Magnetic moments of Gd2Ni12As4P3 (P-6)

The starting structure is that of Ca2Ni12As7 (P-6), with Ca replaced by Gd, and the As on one of its sites replaced by P.

VASP relaxed the atoms and the lattice in PBE+U, with PBE PAW potentials (P, Ni_pv, As, Gd), a 520 eV cutoff, Gaussian smearing of 0.1 eV, U = 6 eV on Gd f and 3×3×7 k-points along the computed cell's own vectors. The spins are collinear and spin–orbit coupling is left out, so no moment has an orbital part. An atom's moment is the part within a sphere round it, so the atoms' moments needn't add up to the cell's. In a test, a search of spin orders like the one below ended with antiparallel spins for three in four known antiferromagnets, and with parallel ones for seven in eight ferromagnets.

Computing times, on virtual CPUs of a shared server
Method | k-points | Work | Runs | Total CPU time
PBE+U (VASP) | 3×3×7 | 1 cell of 21 atoms, relaxed | 8 | 23 h
A total includes any relaxation, mostly from another method's geometry, and further runs for band edges, spin states, other properties or references, whose cells and meshes can differ.

The PBE+U formation energy is against the pure elements, each relaxed by the same method, and has no fitted corrections. In a test on known compounds, such values lay typically 0.05 eV per atom from measured enthalpies, and over 0.18 in one case of ten. It doesn't show whether the crystal is stable against other compounds.

The crystal is hexagonal, P-6 (No. 174), with a = 9.241 Å, c = 3.793 Å. These and the sites are of the conventional cell, and the computed one has 21 atoms.

Element | Site | Position | Spin moment in PBE+U (μB)
P | 3j | 0.4449, 0.0768, 0 | −0.01
Ni | 3j | 0.4028, 0.2997, 0 | 0.01
Ni | 3j | 0.1714, 0.3853, 0 | 0.00
Ni | 3k | 0.2971, 0.0524, 1/2 | 0.00
Ni | 3k | 0.1132, 0.5631, 1/2 | 0.00
As | 3k | 0.2249, 0.2636, 1/2 | 0.01
As | 1c | 1/3, 2/3, 0 | 0.00
Gd | 1a | 0, 0, 0 | −6.91
Gd | 1f | 2/3, 1/3, 1/2 | 6.89

Net spin moment of the 21-atom cell: PBE+U gives 0.01 μB
Formation energy: PBE+U gives −0.620 eV/atom
Volume: PBE+U gives 13.36 Å³ per atom

In PBE+U the state given has antiparallel spins that cancel, and no gap or one of under 0.1 eV. Its spins started with sizes of 7 μB on Gd. The crystal was first relaxed from a start with the spin of Gd opposed to those of the 3d metals, and two other patterns of signs were then tried at that geometry. The lower lay 3 meV per atom of Gd below the first state, so it was relaxed in its turn and is the one given. The first had parallel spins, with a net moment of 14.16 μB for this cell. So small a difference leaves the true order open. The relaxation kept the symmetry of the atoms and their starting spins. Any distortions of under 0.02 Å were then averaged out.